Relaxed structures: Li8HfO6

Biaxial strain was applied to Li8HfO6 in the (0001) plane. Positive strain is tensile. Indices refer to the conventional cell of the ordered crystal (R-3). The atoms and the rest of the lattice relaxed, so that the only stress is the imposed one.

Li8HfO6 (R-3), -1% biaxial strain in the (0001) plane, relaxed in PBE (VASP):
{"group": "R-3", "cell": {"a": 5.437, "c": 15.576}, "sites": [["Hf", "3a", 0, 0, 0], ["Li", "6c", 0, 0, 0.344], ["Li", "18f", 0.0179, 0.6444, 0.8787], ["O", "18f", 0.0107, 0.6946, 0.0808]]}

Li8HfO6 (R-3), +1% biaxial strain in the (0001) plane, relaxed in PBE (VASP):
{"group": "R-3", "cell": {"a": 5.547, "c": 15.392}, "sites": [["Hf", "3a", 0, 0, 0], ["Li", "6c", 0, 0, 0.3466], ["Li", "18f", 0.0206, 0.3775, 0.8789], ["O", "18f", 0.0128, 0.3145, 0.081]]}

Li8HfO6 (R-3), +2% biaxial strain in the (0001) plane, relaxed in PBE (VASP):
{"group": "R-3", "cell": {"a": 5.602, "c": 15.303}, "sites": [["Hf", "3a", 0, 0, 0], ["Li", "6c", 0, 0, 0.3481], ["Li", "18f", 0.022, 0.6427, 0.879], ["O", "18f", 0.0139, 0.7002, 0.0811]]}

Li8HfO6 (R-3), +2% biaxial strain in the (0001) plane, other dimensions held, relaxed in PBE (VASP):
{"group": "R-3", "cell": {"a": 5.602, "c": 15.483}, "sites": [["Hf", "3a", 0, 0, 0], ["Li", "6c", 0, 0, 0.3484], ["Li", "18f", 0.0219, 0.6431, 0.8791], ["O", "18f", 0.0141, 0.7008, 0.081]]}
